Crystal record: Al2SnGeO7 (Cm)

This crystal was built from In2Ge2O7 (C2/m) by replacing 50% of the Ge by Sn in an ordered pattern, then replacing In by Al.

We optimised the atoms and lattice with plane-wave HSE06 in VASP, keeping the symmetry. We then ran mBJ (VASP) on the result. For comparison we relaxed it with r2SCAN (VASP) and the machine-learned potential MACE-MPA-0.

Computing times, on virtual CPUs of a shared Intel Xeon server
Method | k-points | One run
HSE06 (VASP) | 3×3×3 | 5.6 min on 12 CPUs
r2SCAN (VASP) | 5×5×5 | 3.7 min on 1 CPU
mBJ (VASP) | 5×5×5 | 5.5 min on 1 CPU
r2SCANh (VASP) | 3×3×3 | 3.9 min on 8 CPUs
MACE-MPA-0 | n/a | under 1 s on 1 CPU
One run is the wall time to compute the 11-atom cell from scratch, at fixed geometry with those k-points, plus any analysis of its bands, orbitals and charges, which differs between methods. Semilocal runs correct the energies, forces and stresses of HSE06 (VASP) for a coarse k-mesh, and a single run's time leaves them out.

The cell's proportions changed by 24% as it relaxed. A machine-learned potential finds that this structure, once disturbed, distorts and gains at least 35 meV per atom. The HSE06 k-mesh is coarse, which can put its gap about 0.05 eV off.

Monoclinic, Cm (No. 8), with a = 6.579 Å, b = 7.764 Å, c = 5.280 Å, β = 110.1°
O 2a (0.968, 0, 0.382), 2a (0.430, 0, 0.841), 2a (0.546, 0, 0.327), 4b (0.218, 0.199, 0.173), 4b (0.318, 0.310, 0.745)
Sn 2a (0.275, 0, 0.445)
Ge 2a (0.810, 0, 0.582)
Al 4b (0.450, 0.196, 0.044)

Al has 5 O at 1.76 to 2.07 Å; Sn has 5 O at 1.93 to 2.07 Å; Ge has 4 O at 1.70 to 1.80 Å.

Property | HSE06 | r2SCAN | MACE-MPA-0 | mBJ
Band gap (eV) | 4.56 | 3.33 | n/a | 4.70
Formation energy (eV/atom) | −2.305 | −2.440 | −2.350 | n/a
Volume per atom (Å³) | 11.51 | 11.52 | 11.88 | n/a
Harmonic-mean electron mass (m_e) | n/a | 0.370 | n/a | 0.463
Harmonic-mean hole mass (m_e) | n/a | 2.66 | n/a | n/a

In HSE06 the gap is indirect; the conduction edge is mainly Sn s and O s.

At 0 K, MACE-MPA-0 finds it unstable, with imaginary vibration at the zone centre (down to 86i cm⁻¹).